Relaxed structures: Bi2Te3

A uniaxial stress strained Bi2Te3 along [11-20]. Positive strain is tensile. The atoms and the rest of the lattice relaxed, so that the only stress is the imposed one.

Bi2Te3 (R-3m), relaxed in SCAN+rVV10 (VASP):
{"group": "R-3m", "cell": {"a": 4.393, "c": 30.728}, "sites": [["Bi", "6c", 0, 0, 0.3992], ["Te", "3a", 0, 0, 0], ["Te", "6c", 0, 0, 0.2113]]}

Bi2Te3 (R-3m), relaxed in HSE06+D3(BJ) (our DFT code):
{"group": "R-3m", "cell": {"a": 4.319, "c": 30.043}, "sites": [["Bi", "6c", 0, 0, 0.4001], ["Te", "3a", 0, 0, 0], ["Te", "6c", 0, 0, 0.2097]]}

Bi2Te3 (R-3m), relaxed in rev-vdW-DF2 (CP2K):
{"group": "R-3m", "cell": {"a": 4.475, "c": 31.167}, "sites": [["Bi", "6c", 0, 0, 0.3996], ["Te", "3a", 0, 0, 0], ["Te", "6c", 0, 0, 0.2109]]}

Bi2Te3 (R-3m), -3% uniaxial strain along [11-20], relaxed in r2SCAN+D3(BJ) (our DFT code):
{"group": "C2/m", "cell": {"a": 7.665, "b": 4.262, "c": 10.942, "beta": 104.6}, "sites": [["Bi", "4i", 0.1021, 0.5, 0.8054], ["Te", "2a", 0, 0, 0], ["Te", "4i", 0.2137, 0, 0.6417]]}

Bi2Te3 (R-3m), -3% uniaxial strain along [11-20], relaxed in rVV10 (our DFT code):
{"group": "C2/m", "cell": {"a": 7.837, "b": 4.357, "c": 10.842, "beta": 105.04}, "sites": [["Bi", "4i", 0.1002, 0.5, 0.8005], ["Te", "2a", 0, 0, 0], ["Te", "4i", 0.2104, 0, 0.6322]]}

Bi2Te3 (R-3m), -3% uniaxial strain along [11-20], relaxed in r2SCAN+rVV10 (our DFT code):
{"group": "C2/m", "cell": {"a": 7.667, "b": 4.262, "c": 10.943, "beta": 104.61}, "sites": [["Bi", "4i", 0.1021, 0.5, 0.8054], ["Te", "2a", 0, 0, 0], ["Te", "4i", 0.2136, 0, 0.6414]]}

Bi2Te3 (R-3m), -3% uniaxial strain along [11-20], relaxed in HSE06+D3(BJ) (our DFT code):
{"group": "C2/m", "cell": {"a": 7.538, "b": 4.19, "c": 10.48, "beta": 104.93}, "sites": [["Bi", "4i", 0.1001, 0.5, 0.7999], ["Te", "2a", 0, 0, 0], ["Te", "4i", 0.2098, 0, 0.629]]}

Bi2Te3 (R-3m), -3% uniaxial strain along [11-20], relaxed in rev-vdW-DF2 (CP2K):
{"group": "C2/m", "cell": {"a": 7.804, "b": 4.34, "c": 10.894, "beta": 104.91}, "sites": [["Bi", "4i", 0.1006, 0.5, 0.8018], ["Te", "2a", 0, 0, 0], ["Te", "4i", 0.2107, 0, 0.6334]]}

Bi2Te3 (R-3m), -1.5% uniaxial strain along [11-20], relaxed in r2SCAN+D3(BJ) (our DFT code):
{"group": "C2/m", "cell": {"a": 7.638, "b": 4.327, "c": 10.851, "beta": 104.12}, "sites": [["Bi", "4i", 0.1018, 0.5, 0.8052], ["Te", "2a", 0, 0, 0], ["Te", "4i", 0.2137, 0, 0.6416]]}

Bi2Te3 (R-3m), -1.5% uniaxial strain along [11-20], relaxed in rVV10 (our DFT code):
{"group": "C2/m", "cell": {"a": 7.809, "b": 4.425, "c": 10.75, "beta": 104.57}, "sites": [["Bi", "4i", 0.1001, 0.5, 0.8003], ["Te", "2a", 0, 0, 0], ["Te", "4i", 0.2105, 0, 0.6321]]}

Bi2Te3 (R-3m), -1.5% uniaxial strain along [11-20], relaxed in r2SCAN+rVV10 (our DFT code):
{"group": "C2/m", "cell": {"a": 7.639, "b": 4.328, "c": 10.851, "beta": 104.13}, "sites": [["Bi", "4i", 0.1018, 0.5, 0.8052], ["Te", "2a", 0, 0, 0], ["Te", "4i", 0.2136, 0, 0.6412]]}

Bi2Te3 (R-3m), -1.5% uniaxial strain along [11-20], relaxed in HSE06+D3(BJ) (our DFT code):
{"group": "C2/m", "cell": {"a": 7.511, "b": 4.255, "c": 10.403, "beta": 104.5}, "sites": [["Bi", "4i", 0.0999, 0.5, 0.7999], ["Te", "2a", 0, 0, 0], ["Te", "4i", 0.2095, 0, 0.6291]]}

Bi2Te3 (R-3m), -1.5% uniaxial strain along [11-20], relaxed in rev-vdW-DF2 (CP2K):
{"group": "C2/m", "cell": {"a": 7.778, "b": 4.407, "c": 10.8, "beta": 104.44}, "sites": [["Bi", "4i", 0.1005, 0.5, 0.8015], ["Te", "2a", 0, 0, 0], ["Te", "4i", 0.2109, 0, 0.6331]]}

Bi2Te3 (R-3m), +1.5% uniaxial strain along [11-20], relaxed in r2SCAN+D3(BJ) (our DFT code):
{"group": "C2/m", "cell": {"a": 7.579, "b": 4.459, "c": 10.667, "beta": 103.12}, "sites": [["Bi", "4i", 0.1018, 0.5, 0.8046], ["Te", "2a", 0, 0, 0], ["Te", "4i", 0.2141, 0, 0.6411]]}

Bi2Te3 (R-3m), +1.5% uniaxial strain along [11-20], relaxed in rVV10 (our DFT code):
{"group": "C2/m", "cell": {"a": 7.752, "b": 4.56, "c": 10.567, "beta": 103.6}, "sites": [["Bi", "4i", 0.1001, 0.5, 0.7997], ["Te", "2a", 0, 0, 0], ["Te", "4i", 0.2107, 0, 0.6317]]}

Bi2Te3 (R-3m), +1.5% uniaxial strain along [11-20], relaxed in r2SCAN+rVV10 (our DFT code):
{"group": "C2/m", "cell": {"a": 7.582, "b": 4.46, "c": 10.665, "beta": 103.14}, "sites": [["Bi", "4i", 0.1016, 0.5, 0.8046], ["Te", "2a", 0, 0, 0], ["Te", "4i", 0.2138, 0, 0.6407]]}

Bi2Te3 (R-3m), +1.5% uniaxial strain along [11-20], relaxed in HSE06+D3(BJ) (our DFT code):
{"group": "C2/m", "cell": {"a": 7.453, "b": 4.384, "c": 10.232, "beta": 103.47}, "sites": [["Bi", "4i", 0.1001, 0.5, 0.7996], ["Te", "2a", 0, 0, 0], ["Te", "4i", 0.21, 0, 0.6291]]}

Bi2Te3 (R-3m), +1.5% uniaxial strain along [11-20], relaxed in rev-vdW-DF2 (CP2K):
{"group": "C2/m", "cell": {"a": 7.722, "b": 4.542, "c": 10.613, "beta": 103.47}, "sites": [["Bi", "4i", 0.1004, 0.5, 0.8009], ["Te", "2a", 0, 0, 0], ["Te", "4i", 0.2112, 0, 0.6325]]}

Bi2Te3 (R-3m), +3% uniaxial strain along [11-20], relaxed in r2SCAN+D3(BJ) (our DFT code):
{"group": "C2/m", "cell": {"a": 7.552, "b": 4.525, "c": 10.575, "beta": 102.62}, "sites": [["Bi", "4i", 0.1017, 0.5, 0.8043], ["Te", "2a", 0, 0, 0], ["Te", "4i", 0.2142, 0, 0.6409]]}

Bi2Te3 (R-3m), +3% uniaxial strain along [11-20], relaxed in rVV10 (our DFT code):
{"group": "C2/m", "cell": {"a": 7.723, "b": 4.627, "c": 10.477, "beta": 103.12}, "sites": [["Bi", "4i", 0.1002, 0.5, 0.7994], ["Te", "2a", 0, 0, 0], ["Te", "4i", 0.2109, 0, 0.6315]]}

Bi2Te3 (R-3m), +3% uniaxial strain along [11-20], relaxed in LDA (VASP):
{"group": "C2/m", "cell": {"a": 7.501, "b": 4.496, "c": 10.111, "beta": 103.21}, "sites": [["Bi", "4i", 0.0998, 0.5, 0.7988], ["Te", "2a", 0, 0, 0], ["Te", "4i", 0.2086, 0, 0.626]]}

Bi2Te3 (R-3m), +3% uniaxial strain along [11-20], relaxed in r2SCAN+rVV10 (our DFT code):
{"group": "C2/m", "cell": {"a": 7.552, "b": 4.526, "c": 10.57, "beta": 102.62}, "sites": [["Bi", "4i", 0.1016, 0.5, 0.8042], ["Te", "2a", 0, 0, 0], ["Te", "4i", 0.214, 0, 0.6404]]}

Bi2Te3 (R-3m), +3% uniaxial strain along [11-20], relaxed in SCAN+rVV10 (VASP):
{"group": "C2/m", "cell": {"a": 7.554, "b": 4.525, "c": 10.366, "beta": 102.95}, "sites": [["Bi", "4i", 0.0999, 0.5, 0.8019], ["Te", "2a", 0, 0, 0], ["Te", "4i", 0.211, 0, 0.6335]]}

Bi2Te3 (R-3m), +3% uniaxial strain along [11-20], relaxed in HSE06+D3(BJ) (our DFT code):
{"group": "C2/m", "cell": {"a": 7.423, "b": 4.449, "c": 10.151, "beta": 102.96}, "sites": [["Bi", "4i", 0.0998, 0.5, 0.7994], ["Te", "2a", 0, 0, 0], ["Te", "4i", 0.2098, 0, 0.6291]]}

Bi2Te3 (R-3m), +3% uniaxial strain along [11-20], relaxed in rev-vdW-DF2 (CP2K):
{"group": "C2/m", "cell": {"a": 7.693, "b": 4.609, "c": 10.521, "beta": 102.99}, "sites": [["Bi", "4i", 0.1004, 0.5, 0.8006], ["Te", "2a", 0, 0, 0], ["Te", "4i", 0.2112, 0, 0.6322]]}

Bi2Te3 (R-3m), +3% uniaxial strain along [11-20], other dimensions held, relaxed in r2SCAN+D3(BJ) (our DFT code):
{"group": "C2/m", "cell": {"a": 7.609, "b": 4.525, "c": 10.757, "beta": 103.64}, "sites": [["Bi", "4i", 0.0993, 0.5, 0.8065], ["Te", "2a", 0, 0, 0], ["Te", "4i", 0.2097, 0, 0.6453]]}

Bi2Te3 (R-3m), +3% uniaxial strain along [11-20], other dimensions held, relaxed in rVV10 (our DFT code):
{"group": "C2/m", "cell": {"a": 7.781, "b": 4.627, "c": 10.658, "beta": 104.08}, "sites": [["Bi", "4i", 0.0984, 0.5, 0.8009], ["Te", "2a", 0, 0, 0], ["Te", "4i", 0.2073, 0, 0.6351]]}

Bi2Te3 (R-3m), +3% uniaxial strain along [11-20], other dimensions held, relaxed in r2SCAN+rVV10 (our DFT code):
{"group": "C2/m", "cell": {"a": 7.611, "b": 4.526, "c": 10.758, "beta": 103.64}, "sites": [["Bi", "4i", 0.0991, 0.5, 0.8064], ["Te", "2a", 0, 0, 0], ["Te", "4i", 0.2095, 0, 0.645]]}

Bi2Te3 (R-3m), +3% uniaxial strain along [11-20], other dimensions held, relaxed in HSE06+D3(BJ) (our DFT code):
{"group": "C2/m", "cell": {"a": 7.482, "b": 4.449, "c": 10.32, "beta": 103.99}, "sites": [["Bi", "4i", 0.098, 0.5, 0.8008], ["Te", "2a", 0, 0, 0], ["Te", "4i", 0.2063, 0, 0.6327]]}

Bi2Te3 (R-3m), +3% uniaxial strain along [11-20], other dimensions held, relaxed in rev-vdW-DF2 (CP2K):
{"group": "C2/m", "cell": {"a": 7.75, "b": 4.609, "c": 10.706, "beta": 103.96}, "sites": [["Bi", "4i", 0.0986, 0.5, 0.8023], ["Te", "2a", 0, 0, 0], ["Te", "4i", 0.2076, 0, 0.6361]]}
